NiTl2O4 (Pnma)

The starting structure is that of CrTl2O4 (Pnma), with Cr replaced by Ni.

Method
VASP relaxed the atoms and the lattice in PBE+U, with PBE PAW potentials (O, Ni_pv, Tl_d), a 520 eV cutoff, Gaussian smearing of 0.05 eV, U = 6.2 eV on Ni d and 4×4×2 k-points along the computed cell's own vectors. r2SCAN was run once at that geometry, with no U, from the same starting spins. The spins are collinear and spin–orbit coupling is left out, so no moment has an orbital part. An atom's moment is the part within a sphere round it, so the atoms' moments needn't add up to the cell's. In a test, such moments on V to Ni lay typically 0.2 to 0.4 μB from measured ordered moments. In a test, a search of spin orders like the one below ended with antiparallel spins for three in four known antiferromagnets, and with parallel ones for seven in eight ferromagnets.

Computing times, on virtual CPUs of a shared Intel Xeon server
Method | k-points | Work | Runs | Total CPU time
PBE+U (VASP) | 4×4×2 | 1 cell of 28 atoms, relaxed | 8 | 14 h
r2SCAN (VASP) | 4×4×2 | 1 cell of 28 atoms, fixed geometry | 1 | 3 h
A total includes any relaxation, mostly from another method's geometry, and further runs for band edges, spin states, other properties or references, whose cells and meshes can differ.

A machine-learned potential finds that the relaxed structure, once disturbed, distorts and gains about 161 meV per atom or more. The atoms moved far, or the cell changed much in shape, as it relaxed. So its bonds may not be those of the starting structure. In a metal, r2SCAN tends to overstate moments. The PBE+U formation energy is against the pure elements, each relaxed by the same method but with no U on Ni. It includes the fitted corrections of Wang et al. (2021) that the Materials Project uses: −0.687 eV for each O and −2.541 eV for each Ni. In a test on known compounds, such values lay typically 0.05 eV per atom from measured enthalpies, and over 0.18 in one case of ten. It doesn't show whether the crystal is stable against other compounds.

Structure
The crystal is orthorhombic (Pnma). Its 28-atom cell in fractional coordinates:
a, b, c = 6.651, 5.784, 11.142 Å; α, β, γ = 90°, 90°, 90°
O 0.8526 0.9936 0.5923
O 0.1474 0.4936 0.4077
O 0.3526 0.5064 0.9077
O 0.6474 0.0064 0.0923
O 0.1474 0.0064 0.4077
O 0.8526 0.5064 0.5923
O 0.6474 0.4936 0.0923
O 0.3526 0.9936 0.9077
O 0.7469 0.25 0.8676
O 0.2531 0.75 0.1324
O 0.2469 0.25 0.6324
O 0.7531 0.75 0.3676
O 0.9242 0.75 0.8547
O 0.0758 0.25 0.1453
O 0.4242 0.75 0.6453
O 0.5758 0.25 0.3547
Ni 0.3394 0.25 0.448
Ni 0.6606 0.75 0.552
Ni 0.8394 0.25 0.052
Ni 0.1606 0.75 0.948
Tl 0.9625 0.25 0.73
Tl 0.0375 0.75 0.27
Tl 0.4625 0.25 0.77
Tl 0.5375 0.75 0.23
Tl 0.8704 0.25 0.4274
Tl 0.1296 0.75 0.5726
Tl 0.3704 0.25 0.0726
Tl 0.6296 0.75 0.9274

Spin moments in μB, in the same order of atoms:
PBE+U: 0.04 0.04 −0.04 −0.04 0.04 0.04 −0.04 −0.04 −0.01 −0.01 0.01 0.01 −0.02 −0.02 0.02 0.02 1.76 1.76 −1.76 −1.76 0.00 0.00 0.00 0.00 0.01 0.01 −0.01 −0.01
r2SCAN: 0.09 0.09 −0.09 −0.09 0.09 0.09 −0.09 −0.09 −0.04 −0.04 0.04 0.04 −0.08 −0.08 0.08 0.08 1.64 1.64 −1.64 −1.64 −0.01 −0.01 0.01 0.01 0.01 0.01 −0.01 −0.01

Results
Net spin moment of the 28-atom cell: PBE+U gives 0.00 μB, r2SCAN gives 0.00 μB
Formation energy: PBE+U gives −0.856 eV/atom
Volume: PBE+U gives 15.31 Å³ per atom

In PBE+U the state given has antiparallel spins that cancel, and no gap or one of under 0.1 eV. Its spins started with sizes of 3 μB on Ni. The crystal was first relaxed from a start with parallel spins, and two other patterns of signs were then tried at that geometry. The lower lay 2 meV per atom of Ni below the first state, so it was relaxed in its turn and is the one given. The first had parallel spins, with a net moment of 7.96 μB for this cell. So small a difference leaves the true order open. The relaxation kept the symmetry of the atoms and their starting spins. Any distortions of under 0.02 Å were then averaged out.